Relaxed structures: Ga2AlPAs2

In Ga2AlPAs2, every P atom was replaced by N or Sb. Each began in the structure of Ga2AlPAs2, and the atoms and the lattice relaxed within its symmetry.

Ga2AlPAs2 (Pm), relaxed in r2SCAN:
{"group": "Pm", "cell": {"a": 6.858, "b": 3.96, "c": 9.698, "beta": 90.03}, "sites": [["Al", "1a", 0.3417, 0, 0.6731], ["Al", "1b", 0.1683, 0.5, 0.3353], ["As", "1a", 0.3362, 0, 0.4202], ["As", "1a", 0.999, 0, 0.7496], ["As", "1b", 0.1679, 0.5, 0.0834], ["As", "1b", 0.8308, 0.5, 0.4137], ["Ga", "1a", 0.6656, 0, 0.3249], ["Ga", "1a", 0.9927, 0, 0.0016], ["Ga", "1b", 0.5066, 0.5, 0.998], ["Ga", "1b", 0.8252, 0.5, 0.6669], ["P", "1a", 0.6649, 0, 0.0803], ["P", "1b", 0.501, 0.5, 0.753]]}

Ga2AlPAs2 (Pm), relaxed in PBE:
{"group": "Pm", "cell": {"a": 6.931, "b": 4.003, "c": 9.802, "beta": 90.03}, "sites": [["Al", "1a", 0.3422, 0, 0.6733], ["Al", "1b", 0.1684, 0.5, 0.336], ["As", "1a", 0.3359, 0, 0.4206], ["As", "1a", 0.9998, 0, 0.7498], ["As", "1b", 0.1681, 0.5, 0.0844], ["As", "1b", 0.8311, 0.5, 0.4133], ["Ga", "1a", 0.6654, 0, 0.3241], ["Ga", "1a", 0.9925, 0, 0.0022], ["Ga", "1b", 0.5066, 0.5, 0.9975], ["Ga", "1b", 0.825, 0.5, 0.6668], ["P", "1a", 0.6646, 0, 0.0797], ["P", "1b", 0.5003, 0.5, 0.7524]]}

Ga2AlPAs2 (Pm), relaxed in r2SCAN+rVV10:
{"group": "Pm", "cell": {"a": 6.837, "b": 3.948, "c": 9.669, "beta": 90.03}, "sites": [["Al", "1a", 0.3417, 0, 0.6733], ["Al", "1b", 0.1683, 0.5, 0.3353], ["As", "1a", 0.3364, 0, 0.4203], ["As", "1a", 0.9989, 0, 0.7495], ["As", "1b", 0.1679, 0.5, 0.0832], ["As", "1b", 0.8307, 0.5, 0.4137], ["Ga", "1a", 0.6656, 0, 0.3248], ["Ga", "1a", 0.9926, 0, 0.0015], ["Ga", "1b", 0.5067, 0.5, 0.9981], ["Ga", "1b", 0.8251, 0.5, 0.6668], ["P", "1a", 0.6649, 0, 0.0803], ["P", "1b", 0.5011, 0.5, 0.7532]]}

Ga2AlSbAs2 (Pm), relaxed in PBE:
{"group": "Pm", "cell": {"a": 7.227, "b": 4.177, "c": 10.2, "beta": 90.04}, "sites": [["Al", "1a", 0.318, 0, 0.6525], ["Al", "1b", 0.1651, 0.5, 0.3298], ["As", "1a", 0.0047, 0, 0.7492], ["As", "1a", 0.3274, 0, 0.4091], ["As", "1b", 0.1619, 0.5, 0.084], ["As", "1b", 0.8404, 0.5, 0.4233], ["Ga", "1a", 0.013, 0, 0.995], ["Ga", "1a", 0.6697, 0, 0.3497], ["Ga", "1b", 0.4846, 0.5, 0.0049], ["Ga", "1b", 0.8481, 0.5, 0.6682], ["Sb", "1a", 0.6696, 0, 0.0893], ["Sb", "1b", 0.4975, 0.5, 0.745]]}

Ga2AlSbAs2 (Pm), relaxed in r2SCAN+rVV10:
{"group": "Pm", "cell": {"a": 7.117, "b": 4.112, "c": 10.049, "beta": 90.05}, "sites": [["Al", "1a", 0.3181, 0, 0.6523], ["Al", "1b", 0.1648, 0.5, 0.3289], ["As", "1a", 0.0041, 0, 0.7492], ["As", "1a", 0.3281, 0, 0.4082], ["As", "1b", 0.1612, 0.5, 0.0826], ["As", "1b", 0.8398, 0.5, 0.424], ["Ga", "1a", 0.0125, 0, 0.9942], ["Ga", "1a", 0.6699, 0, 0.3504], ["Ga", "1b", 0.4847, 0.5, 0.0056], ["Ga", "1b", 0.8482, 0.5, 0.6686], ["Sb", "1a", 0.67, 0, 0.09], ["Sb", "1b", 0.4986, 0.5, 0.746]]}
